Relaxed structures: BeZn2Te3

The outermost plane of Te on both faces of a (100) film of BeZn2Te3 was replaced by O, S or Se. The film has 24 atoms in its cell. They relaxed, at the in-plane lattice that an earlier step gave it.

A (100) film of BeZn2Te3, about 8 Å thick ({110} on the underlying cubic axes), relaxed in PBEsol:
24
Lattice="12.5169 0 0 0 5.9253 0 0 0 19.2629" pbc="T T F"
Te 4.327 1.382 6.267
Te 8.19 1.382 6.267
Te 0 1.639 6.385
Zn 2.111 0.32 7.025
Zn 10.406 0.32 7.025
Be 6.258 0.283 7.085
Be 0 2.835 8.487
Zn 4.208 2.793 8.464
Zn 8.309 2.793 8.464
Te 1.999 4.23 8.62
Te 10.518 4.23 8.62
Te 6.258 4.456 8.692
Te 4.259 1.267 10.643
Te 8.258 1.267 10.643
Te 0 1.493 10.571
Zn 2.05 5.756 10.799
Be 6.258 5.798 10.776
Zn 10.466 5.756 10.799
Be 0 3.246 12.178
Zn 4.148 3.283 12.237
Zn 8.369 3.283 12.237
Te 6.258 4.601 12.877
Te 1.931 4.345 12.996
Te 10.585 4.345 12.996

A (100) film of BeZn2Te3, about 8 Å thick ({110} on the underlying cubic axes), with O for the outermost Te, relaxed in PBEsol:
24
Lattice="12.5169 0 0 0 5.9253 0 0 0 19.7294" pbc="T T F"
Be 6.258 1.25 7.142
O 4.819 1.358 7.281
O 7.698 1.358 7.281
O 0 1.555 7.568
Zn 1.375 0.493 8.362
Zn 11.142 0.493 8.362
Be 0 2.735 8.58
Zn 4.429 2.458 8.679
Zn 8.088 2.458 8.679
Te 2.129 4.046 8.703
Te 10.388 4.046 8.703
Te 6.258 4.413 8.93
Te 0 1.45 10.8
Te 4.13 1.083 11.026
Te 8.387 1.083 11.026
Zn 1.829 5.421 11.05
Zn 10.688 5.421 11.05
Be 6.258 5.698 11.149
Zn 4.883 3.455 11.367
Zn 7.634 3.455 11.367
O 6.258 4.518 12.162
O 1.44 4.321 12.448
O 11.077 4.321 12.448
Be 0 4.213 12.587

A (100) film of BeZn2Te3, about 8 Å thick ({110} on the underlying cubic axes), with S for the outermost Te, relaxed in PBEsol:
24
Lattice="12.5169 0 0 0 5.9253 0 0 0 19.7294" pbc="T T F"
S 4.379 1.302 6.986
S 8.138 1.302 6.986
S 0 1.466 7.046
Zn 2.167 0.494 7.406
Be 6.258 0.476 7.446
Zn 10.35 0.494 7.406
Be 0 2.74 8.638
Te 2.012 4.195 8.735
Te 10.505 4.195 8.735
Zn 4.25 2.764 8.763
Zn 8.267 2.764 8.763
Te 6.258 4.475 8.904
Te 0 1.512 10.825
Te 4.246 1.232 10.995
Te 8.271 1.232 10.995
Zn 2.008 5.726 10.967
Zn 10.509 5.726 10.967
Be 6.258 5.702 11.092
Be 0 3.439 12.283
Zn 4.091 3.457 12.323
Zn 8.426 3.457 12.323
S 1.88 4.265 12.743
S 10.637 4.265 12.743
S 6.258 4.428 12.683

A (100) film of BeZn2Te3, about 8 Å thick ({110} on the underlying cubic axes), with Se for the outermost Te, relaxed in PBEsol:
24
Lattice="12.5169 0 0 0 5.9253 0 0 0 19.7294" pbc="T T F"
Se 4.363 1.343 6.786
Se 8.154 1.343 6.786
Se 0 1.539 6.865
Zn 2.148 0.432 7.344
Zn 10.369 0.432 7.344
Be 6.258 0.394 7.405
Be 0 2.778 8.668
Zn 4.232 2.767 8.748
Zn 8.285 2.767 8.748
Te 2.007 4.204 8.777
Te 10.51 4.204 8.777
Te 6.258 4.462 8.921
Te 0 1.499 10.809
Te 4.251 1.241 10.953
Te 8.266 1.241 10.953
Zn 2.026 5.73 10.981
Zn 10.491 5.73 10.981
Be 6.258 5.74 11.061
Be 0 3.357 12.324
Zn 4.11 3.394 12.386
Zn 8.406 3.394 12.386
Se 1.896 4.305 12.944
Se 10.621 4.305 12.944
Se 6.258 4.502 12.864
